Relaxed structures: Li2SnGeS4

In Li2SnGeS4, a fraction x of the S atoms was replaced by Se. Every composition used one cell of 8 atoms with 4 of these sites, and the atoms and the lattice relaxed.

Li2SnGeS4 (Cm), relaxed in BEEF-vdW (VASP):
{"group": "Cm", "cell": {"a": 8.367, "b": 9.239, "c": 6.051, "beta": 130.9}, "sites": [["Ge", "2a", 0.0131, 0.5, 0.5215], ["Li", "4b", 0.0005, 0.2455, 0.0008], ["S", "2a", 0.0188, 0.5, 0.1537], ["S", "2a", 0.3559, 0.5, 0.9386], ["S", "4b", 0.3487, 0.1983, 0.4933], ["Sn", "2a", 0.4481, 0.5, 0.4613]]}

Li2SnGeSeS3 (Cm), relaxed in PBEsol (our DFT code):
{"group": "Cm", "cell": {"a": 7.847, "b": 9.194, "c": 5.984, "beta": 128.27}, "sites": [["Ge", "2a", 0.0006, 0.5, 0.5126], ["Li", "4b", 0.0136, 0.2561, 0.0007], ["S", "2a", 0.0148, 0.5, 0.1506], ["S", "4b", 0.334, 0.1995, 0.4941], ["Se", "2a", 0.3657, 0.5, 0.9359], ["Sn", "2a", 0.4581, 0.5, 0.4745]]}

Li2SnGeSeS3 (Cm), relaxed in r2SCAN (our DFT code):
{"group": "Cm", "cell": {"a": 8.461, "b": 9.238, "c": 6.048, "beta": 130.04}, "sites": [["Ge", "2a", 0.0063, 0.5, 0.5155], ["Li", "4b", 0.0063, 0.2538, 0.9958], ["S", "2a", 0.0324, 0.5, 0.1687], ["S", "4b", 0.344, 0.1965, 0.4825], ["Se", "2a", 0.3552, 0.5, 0.9479], ["Sn", "2a", 0.4398, 0.5, 0.4744]]}

Li2SnGeSe2S2 (Cm), relaxed in PBEsol (our DFT code):
{"group": "Cm", "cell": {"a": 7.965, "b": 9.545, "c": 5.887, "beta": 128.65}, "sites": [["Ge", "2a", 0.026, 0.5, 0.5279], ["Li", "4b", 0.4697, 0.249, 0.002], ["S", "2a", 0.0379, 0.5, 0.1579], ["S", "2a", 0.3701, 0.5, 0.9337], ["Se", "4b", 0.346, 0.2053, 0.4883], ["Sn", "2a", 0.469, 0.5, 0.463]]}

Li2SnGeSe2S2 (Cm), relaxed in r2SCAN (our DFT code):
{"group": "Cm", "cell": {"a": 8.412, "b": 9.576, "c": 5.99, "beta": 129.68}, "sites": [["Ge", "2a", 0.0264, 0.5, 0.5288], ["Li", "4b", 0.4797, 0.2512, 0.0008], ["S", "2a", 0.0437, 0.5, 0.1707], ["S", "2a", 0.3563, 0.5, 0.9392], ["Se", "4b", 0.3499, 0.2016, 0.4833], ["Sn", "2a", 0.449, 0.5, 0.4563]]}

Li2SnGeSe2S2 (Cm), relaxed in BEEF-vdW (VASP):
{"group": "Cm", "cell": {"a": 8.475, "b": 9.622, "c": 6.126, "beta": 130.11}, "sites": [["Ge", "2a", 0.0255, 0.5, 0.5264], ["Li", "4b", 0.4852, 0.2508, 0.0039], ["S", "2a", 0.0308, 0.5, 0.1618], ["S", "2a", 0.3596, 0.5, 0.9342], ["Se", "4b", 0.3492, 0.2025, 0.492], ["Sn", "2a", 0.4498, 0.5, 0.4491]]}

Li2SnGeSe3S (Cm), relaxed in PBEsol (our DFT code):
{"group": "Cm", "cell": {"a": 8.01, "b": 9.58, "c": 6.013, "beta": 127.71}, "sites": [["Ge", "2a", 0.0156, 0.5, 0.5179], ["Li", "4b", 0.487, 0.242, 0.0031], ["S", "2a", 0.0343, 0.5, 0.1604], ["Se", "2a", 0.3722, 0.5, 0.9332], ["Se", "4b", 0.3389, 0.2034, 0.49], ["Sn", "2a", 0.4606, 0.5, 0.4655]]}

Li2SnGeSe4 (Cm), relaxed in BEEF-vdW (VASP):
{"group": "Cm", "cell": {"a": 8.79, "b": 9.749, "c": 6.387, "beta": 130.83}, "sites": [["Ge", "2a", 0.0154, 0.5, 0.5256], ["Li", "4b", 0.0011, 0.2456, 0.0004], ["Se", "2a", 0.0153, 0.5, 0.1466], ["Se", "2a", 0.3643, 0.5, 0.9462], ["Se", "4b", 0.3473, 0.2018, 0.495], ["Sn", "2a", 0.4426, 0.5, 0.4541]]}
